Relaxed structures: Bi2Se3

Biaxial strain was applied to Bi2Se3 in the (0001) plane. Positive strain is tensile. The atoms and the rest of the lattice relaxed, so that the only stress is the imposed one.

Bi2Se3 (R-3m), +1% biaxial strain in the (0001) plane, relaxed in PBE+D3(BJ) (VASP):
{"group": "R-3m", "cell": {"a": 4.187, "c": 28.105}, "sites": [["Bi", "6c", 0, 0, 0.4011], ["Se", "3a", 0, 0, 0], ["Se", "6c", 0, 0, 0.2103]]}

Bi2Se3 (R-3m), +2% biaxial strain in the (0001) plane, relaxed in PBE+D3(BJ) (VASP):
{"group": "R-3m", "cell": {"a": 4.228, "c": 27.782}, "sites": [["Bi", "6c", 0, 0, 0.4012], ["Se", "3a", 0, 0, 0], ["Se", "6c", 0, 0, 0.2103]]}

Bi2Se3 (R-3m), +3% biaxial strain in the (0001) plane, relaxed in PBE+D3(BJ) (VASP):
{"group": "R-3m", "cell": {"a": 4.269, "c": 27.464}, "sites": [["Bi", "6c", 0, 0, 0.4014], ["Se", "3a", 0, 0, 0], ["Se", "6c", 0, 0, 0.2103]]}

Bi2Se3 (R-3m), +3% biaxial strain in the (0001) plane, other dimensions held, relaxed in PBE+D3(BJ) (VASP):
{"group": "R-3m", "cell": {"a": 4.269, "c": 28.423}, "sites": [["Bi", "6c", 0, 0, 0.4], ["Se", "3a", 0, 0, 0], ["Se", "6c", 0, 0, 0.2131]]}
